Relaxed structures: AgAlS2

In AgAlS2, one S atom in 16 was replaced by Ge, I or Bi. All runs used one cell of 32 atoms, in which the atoms and the lattice relaxed.

Ge substituting for S in AgAlS2 (I-42d), 1 in 16, relaxed in r2SCAN:
32
Lattice="-5.6328 -5.8266 0.1509 -5.6328 5.8266 0.1509 5.9144 0 -10.5785" pbc="T T T"
Ag 5.76 0.035 -10.547
Al -2.464 -2.994 -10.33
S 1.97 -1.362 -9.308
S -3.712 -1.543 -9.157
S -1.32 1.45 -9.132
S -1.272 -4.305 -8.872
Al -2.536 -0.058 -7.938
Al 3.061 0.02 -7.885
Ag 0.295 3.012 -7.774
Ag 0.574 -2.725 -7.595
S 1.584 1.132 -6.555
S -1.224 -1.248 -6.515
Ge -4.049 1.062 -6.404
S -1.241 4.579 -6.444
Ag -3.038 3.102 -5.364
Ag -2.76 -2.815 -5.185
Al 0.108 0.02 -5.225
Al -5.562 -0.058 -4.87
S -1.193 1.522 -4.087
S -4.386 -1.543 -3.651
S -6.778 1.45 -3.676
S -4.434 4.465 -3.651
Ag -2.591 0.035 -2.562
Al -5.634 -2.994 -2.478
Al -5.565 2.903 -2.445
Ag -8.308 0.066 -2.21
S -1.373 -1.791 -1.266
S -4.113 1.641 -1.244
S -4.266 -4.185 -1.136
S -7.006 -1.838 -1.115
Ag -5.703 0.066 -0.02
Al -8.446 2.903 0.215

Ge substituting for S in AgAlS2 (I-42d), 1 in 16, relaxed in PBEsol:
32
Lattice="-5.5238 -5.7338 0.1548 -5.5238 5.7338 0.1548 5.8049 0 -10.6615" pbc="T T T"
Ag 5.653 0.032 -10.61
Al -2.398 -2.96 -10.399
S 1.902 -1.324 -9.379
S -3.685 -1.543 -9.217
S -1.25 1.424 -9.207
S -1.172 -4.231 -8.922
Al -2.499 -0.058 -8.006
Al 3.02 0.02 -7.937
Ag 0.28 2.947 -7.84
Ag 0.572 -2.638 -7.683
S -1.217 -1.274 -6.564
S 1.557 1.153 -6.605
Ge -3.967 1.082 -6.451
S -1.194 4.46 -6.492
Ag -2.982 3.096 -5.373
Al 0.094 0.02 -5.274
Ag -2.69 -2.787 -5.216
Al -5.435 -0.058 -4.895
S -1.238 1.503 -4.134
S -4.249 -1.543 -3.685
S -6.685 1.424 -3.694
S -4.312 4.41 -3.676
Ag -2.539 0.032 -2.601
Al -5.537 -2.96 -2.502
Al -5.452 2.858 -2.458
Ag -8.146 0.075 -2.215
S -1.346 -1.717 -1.275
S -4.019 1.567 -1.258
S -4.196 -4.167 -1.137
S -6.87 -1.772 -1.12
Ag -5.594 0.075 -0.025
Al -2.763 -2.876 0.064

I substituting for S in AgAlS2 (I-42d), 1 in 16, relaxed in r2SCAN:
32
Lattice="-5.8319 -5.7598 0.0291 -5.8319 5.7598 0.0291 5.8866 0 -10.4759" pbc="T T T"
Ag 5.833 0.004 -10.468
Ag 0.049 -0.07 -10.437
S -4.071 -1.467 -9.195
S 1.867 -1.465 -9.201
S -1.596 1.446 -9.171
S -1.7 -4.342 -9.141
Ag -0.378 -2.264 -8.436
Al -2.646 -0.176 -8.035
Al 2.981 -0.034 -7.866
Ag 0.157 2.831 -7.851
S -1.351 4.53 -6.625
S 1.492 1.067 -6.537
I -4.34 1.324 -6.507
S -1.497 -1.23 -6.419
Ag -3.005 -2.929 -5.193
Al 0.003 -0.034 -5.207
Al -6.033 -0.176 -4.979
Ag -2.469 3.495 -4.608
S -1.147 1.418 -3.903
S -4.609 -1.467 -3.82
S -7.083 1.446 -3.843
S -4.714 4.295 -3.843
Al -5.805 -2.927 -2.553
Ag -8.729 -0.07 -2.577
Ag -2.849 0.004 -2.605
Al -5.852 2.842 -2.546
S -4.352 -4.114 -1.268
S -7.283 -1.771 -1.269
S -1.451 -1.73 -1.299
S -4.382 1.646 -1.3
Al -8.714 2.842 0.007
Al -2.929 2.833 -0.015

I substituting for S in AgAlS2 (I-42d), 1 in 16, relaxed in PBEsol:
32
Lattice="-5.7182 -5.6613 0.0176 -5.7182 5.6613 0.0176 5.7507 0 -10.5633" pbc="T T T"
Ag 0.018 -0.071 -10.522
S -4.077 -1.444 -9.287
S 1.765 -1.435 -9.281
S -1.552 1.431 -9.262
S -1.631 -4.265 -9.242
Ag -0.422 -2.216 -8.477
Al -2.61 -0.195 -8.121
Al 2.913 -0.029 -7.938
Ag 0.132 2.76 -7.927
S -1.327 4.411 -6.706
S 1.45 1.095 -6.595
I -4.268 1.324 -6.578
S -1.491 -1.25 -6.468
Al -0.013 -0.029 -5.252
Ag -2.95 -2.901 -5.247
Al -5.927 -0.195 -5.035
Ag -2.396 3.446 -4.696
S -4.46 -1.444 -3.869
S -6.984 1.431 -3.894
S -1.187 1.396 -3.932
S -4.583 4.227 -3.892
Al -5.699 -2.866 -2.596
Ag -8.555 -0.071 -2.634
Ag -2.81 0.007 -2.619
Al -5.735 2.794 -2.575
S -4.269 -4.088 -1.304
S -7.144 -1.682 -1.296
S -1.425 -1.649 -1.314
S -4.3 1.573 -1.306
Ag -0.041 0.007 -0.009
Al -8.553 2.794 -0.018
Al -2.87 2.795 -0.014

Bi substituting for S in AgAlS2 (I-42d), 1 in 16, spin-polarized, relaxed in r2SCAN:
32
Lattice="-5.8106 -5.7369 0.0761 -5.8106 5.7369 0.0761 5.9532 0 -10.5495" pbc="T T T"
Ag 0.118 5.689 -10.392
S 1.961 -1.398 -9.302
S -3.911 -1.512 -9.177
S -1.447 1.381 -9.24
S -1.592 -4.337 -9.129
Ag -0.037 -2.51 -8.237
Al -2.711 -0.017 -7.945
Al 3.023 -0.006 -7.864
Ag 0.147 2.918 -7.873
S 1.542 1.128 -6.565
S -1.379 -1.207 -6.528
Bi -4.269 1.561 -6.489
S -1.347 4.53 -6.526
Al 0.06 -0.006 -5.266
Ag -2.874 -2.819 -5.181
Al -5.827 -0.017 -5.033
Ag -2.69 3.227 -4.817
S -1.135 1.4 -3.925
S -4.626 -1.512 -3.801
S -4.688 4.339 -3.751
S -7.091 1.381 -3.738
Ag -2.845 -0.048 -2.662
Al -5.761 -2.957 -2.493
Al -5.845 2.819 -2.52
Ag -8.704 -0.064 -2.405
S -1.435 -1.72 -1.29
S -4.331 1.622 -1.337
S -4.349 -4.115 -1.168
S -7.245 -1.811 -1.214
Ag -5.786 -0.064 -0.023
Al -2.919 2.78 -0.011
Al -8.646 2.819 0.092

Bi substituting for S in AgAlS2 (I-42d), 1 in 16, spin-polarized, relaxed in PBEsol:
32
Lattice="-5.7095 -5.6278 0.0628 -5.7095 5.6278 0.0628 5.8245 0 -10.6327" pbc="T T T"
Ag 0.108 5.567 -10.499
S 1.878 -1.374 -9.365
S -3.918 -1.496 -9.251
S -1.402 1.345 -9.331
S -1.534 -4.259 -9.233
Ag -0.101 -2.432 -8.314
Al -2.71 -0.002 -8.017
Ag 0.103 2.837 -7.951
Al 2.965 0.003 -7.921
S -1.399 -1.212 -6.586
S 1.499 1.162 -6.622
Bi -4.21 1.627 -6.559
S -1.312 4.416 -6.595
Al 0.034 0.003 -5.323
Ag -2.814 -2.791 -5.23
Al -5.711 -0.002 -5.101
Ag -2.61 3.195 -4.867
S -4.503 -1.496 -3.867
S -1.177 1.369 -3.948
S -7.019 1.345 -3.787
S -4.589 4.254 -3.817
Ag -2.819 -0.061 -2.682
Al -5.754 2.758 -2.556
Al -5.664 -2.902 -2.531
Ag -8.574 -0.089 -2.47
S -4.263 1.544 -1.355
S -1.413 -1.638 -1.306
S -4.272 -4.084 -1.193
S -7.123 -1.727 -1.243
Ag -5.671 -0.089 -0.015
Al -2.872 2.726 -0.017
Al -8.491 2.758 0.071
